Relaxed structures: LiBGeO4

One point defect at a time was put into LiBGeO4: B vacancy; Li-on-Ge antisite; Cu interstitial. The perfect cell has 35 atoms. Its lattice was held, and the atoms relaxed.

LiBGeO4 (I-4), relaxed in PBE+D3 (CP2K):
{"group": "I-4", "cell": {"a": 4.532, "c": 6.965}, "sites": [["B", "2c", 0, 0.5, 0.25], ["Ge", "2a", 0, 0, 0], ["Li", "2b", 0, 0, 0.5], ["O", "8g", 0.1736, 0.2873, 0.1334]]}

A neutral B vacancy in LiBGeO4 (I-4), 35-atom cell, spin-polarized, relaxed in PBE (VASP):
{"group": "I-4", "cell": {"a": 10.177, "c": 6.989}, "sites": [["B", "8g", 0.0989, 0.2997, 0], ["Ge", "2c", 0, 0.5, 0.25], ["Ge", "8g", 0.0991, 0.7996, 0.7481], ["Li", "2d", 0, 0.5, 0.75], ["Li", "8g", 0.1031, 0.8042, 0.2554], ["O", "8g", 0.0109, 0.6495, 0.1181], ["O", "8g", 0.0487, 0.1894, 0.8815], ["O", "8g", 0.0532, 0.1283, 0.3809], ["O", "8g", 0.0898, 0.6493, 0.6182], ["O", "8g", 0.2102, 0.2488, 0.1163]]}

A neutral Li-on-Ge antisite in LiBGeO4 (I-4), 35-atom cell, spin-polarized, relaxed in PBE (VASP):
{"group": "I-4", "cell": {"a": 10.177, "c": 6.989}, "sites": [["B", "2c", 0, 0.5, 0.25], ["B", "8g", 0.0988, 0.7927, 0.7418], ["Ge", "8g", 0.0969, 0.3008, 0.4952], ["Li", "2a", 0, 0, 0], ["Li", "2b", 0, 0, 0.5], ["Li", "8g", 0.0977, 0.2949, 0.0168], ["O", "8g", 0.003, 0.1675, 0.8701], ["O", "8g", 0.0515, 0.6119, 0.1375], ["O", "8g", 0.056, 0.6852, 0.6132], ["O", "8g", 0.0921, 0.1499, 0.3682], ["O", "8g", 0.2093, 0.7433, 0.8634]]}

A neutral Cu interstitial in LiBGeO4 (I-4), 35-atom cell, relaxed in PBE (VASP):
{"group": "I-4", "cell": {"a": 10.177, "c": 6.989}, "sites": [["B", "2a", 0, 0, 0], ["B", "8g", 0.1001, 0.3007, 0.5025], ["Cu", "2b", 0, 0, 0.5], ["Ge", "2d", 0, 0.5, 0.75], ["Ge", "8g", 0.1025, 0.7995, 0.2443], ["Li", "2c", 0, 0.5, 0.25], ["Li", "8g", 0.1007, 0.7962, 0.758], ["O", "8g", 0.0108, 0.6513, 0.6197], ["O", "8g", 0.0481, 0.1132, 0.8858], ["O", "8g", 0.0509, 0.189, 0.379], ["O", "8g", 0.0893, 0.6477, 0.1161], ["O", "8g", 0.2119, 0.2503, 0.6162]]}

A neutral Cu interstitial in LiBGeO4 (I-4), 35-atom cell, relaxed in PBE+D3 (CP2K):
{"group": "I-4", "cell": {"a": 10.134, "c": 6.965}, "sites": [["B", "2a", 0, 0, 0], ["B", "8g", 0.1004, 0.3009, 0.5024], ["Cu", "2b", 0, 0, 0.5], ["Ge", "2d", 0, 0.5, 0.75], ["Ge", "8g", 0.1025, 0.7996, 0.2439], ["Li", "2c", 0, 0.5, 0.25], ["Li", "8g", 0.1011, 0.7956, 0.7593], ["O", "8g", 0.012, 0.6521, 0.619], ["O", "8g", 0.0475, 0.115, 0.8874], ["O", "8g", 0.0524, 0.1883, 0.3781], ["O", "8g", 0.0871, 0.6474, 0.1143], ["O", "8g", 0.2138, 0.2505, 0.6144]]}
